Relaxed structures: HfTiVN3

The amount of Zr in HfTiVN3 was varied, by putting it in place of one Ti atom in cells of 36 and 24 atoms. In each cell the atoms and the lattice relaxed.

HfTiVN3 (P-3m1), relaxed in r2SCAN (VASP):
{"group": "P-3m1", "cell": {"a": 3.063, "c": 14.694}, "sites": [["Hf", "2d", "1/3", "2/3", 0.6666], ["N", "2c", 0, 0, 0.2431], ["N", "2d", "1/3", "2/3", 0.4198], ["N", "2d", "1/3", "2/3", 0.9215], ["Ti", "2d", "1/3", "2/3", 0.1566], ["V", "1a", 0, 0, 0], ["V", "1b", 0, 0, 0.5]]}

HfTiVN3 (P-3m1), relaxed in PBEsol (VASP):
{"group": "P-3m1", "cell": {"a": 3.036, "c": 14.622}, "sites": [["Hf", "2d", "1/3", "2/3", 0.6673], ["N", "2c", 0, 0, 0.2415], ["N", "2d", "1/3", "2/3", 0.4214], ["N", "2d", "1/3", "2/3", 0.9224], ["Ti", "2d", "1/3", "2/3", 0.1569], ["V", "1a", 0, 0, 0], ["V", "1b", 0, 0, 0.5]]}

Zr substituting for Ti in HfTiVN3 (P-3m1), 16.7% Zr, relaxed in r2SCAN (VASP):
{"group": "P31m", "cell": {"a": 5.338, "c": 14.744}, "sites": [["Hf", "1a", 0, 0, 0.8266], ["Hf", "2b", "1/3", "2/3", 0.8277], ["Hf", "3c", 0, 0.3338, 0.4977], ["N", "1a", 0, 0, 0.0818], ["N", "1a", 0, 0, 0.583], ["N", "2b", "1/3", "2/3", 0.0798], ["N", "2b", "1/3", "2/3", 0.5832], ["N", "3c", 0, 0.3362, 0.7428], ["N", "3c", 0, 0.3435, 0.2366], ["N", "3c", 0, 0.6613, 0.408], ["N", "3c", 0, 0.6676, 0.9171], ["Ti", "2b", "1/3", "2/3", 0.3203], ["Ti", "3c", 0, 0.3304, 0.0049], ["V", "3c", 0, 0.6572, 0.1565], ["V", "3c", 0, 0.6728, 0.6641], ["Zr", "1a", 0, 0, 0.3173]]}

Zr substituting for Ti in HfTiVN3 (P-3m1), 16.7% Zr, relaxed in PBEsol (VASP):
{"group": "P31m", "cell": {"a": 5.291, "c": 14.673}, "sites": [["Hf", "1a", 0, 0, 0.8274], ["Hf", "2b", "1/3", "2/3", 0.8285], ["Hf", "3c", 0, 0.3336, 0.4972], ["N", "1a", 0, 0, 0.0826], ["N", "1a", 0, 0, 0.5845], ["N", "2b", "1/3", "2/3", 0.0807], ["N", "2b", "1/3", "2/3", 0.5849], ["N", "3c", 0, 0.3363, 0.7412], ["N", "3c", 0, 0.3436, 0.2356], ["N", "3c", 0, 0.6603, 0.4068], ["N", "3c", 0, 0.6674, 0.9186], ["Ti", "2b", "1/3", "2/3", 0.3201], ["Ti", "3c", 0, 0.3302, 0.004], ["V", "3c", 0, 0.6578, 0.1571], ["V", "3c", 0, 0.6724, 0.6637], ["Zr", "1a", 0, 0, 0.3174]]}

Zr substituting for Ti in HfTiVN3 (P-3m1), 25% Zr, relaxed in r2SCAN (VASP):
24
Lattice="3.0861 0 0 -1.543 2.6726 0 0 0 29.5683" pbc="T T T"
N 1.543 0.891 1.08
V 0 1.782 2.213
N 0 0 3.367
Zr 1.543 0.891 4.728
N 0 1.782 6.152
Hf 0 0 7.457
N 1.543 0.891 8.725
V 0 1.782 9.912
N 0 0 11.076
Hf 1.543 0.891 12.326
N 0 1.782 13.647
Ti 0 0 14.928
N 1.543 0.891 16.055
V 0 1.782 17.195
N 0 0 18.35
Ti 1.543 0.891 19.487
N 0 1.782 20.758
Hf 0 0 22.074
N 1.543 0.891 23.326
V 0 1.782 24.515
N 0 0 25.681
Hf 1.543 0.891 26.927
N 0 1.782 28.243
Ti 0 0 29.545

Zr substituting for Ti in HfTiVN3 (P-3m1), 25% Zr, relaxed in PBEsol (VASP):
24
Lattice="3.0585 0 0 -1.5292 2.6487 0 0 0 29.427" pbc="T T T"
N 1.529 0.883 1.084
V 0 1.766 2.208
N 0 0 3.332
Zr 1.529 0.883 4.703
N 0 1.766 6.109
Hf 0 0 7.419
N 1.529 0.883 8.711
V 0 1.766 9.86
N 0 0 11.004
Hf 1.529 0.883 12.283
N 0 1.766 13.606
Ti 0 0 14.849
N 1.529 0.883 15.993
V 0 1.766 17.12
N 0 0 18.25
Ti 1.529 0.883 19.398
N 0 1.766 20.636
Hf 0 0 21.958
N 1.529 0.883 23.238
V 0 1.766 24.391
N 0 0 25.532
Hf 1.529 0.883 26.808
N 0 1.766 28.129
Ti 0 0 29.388
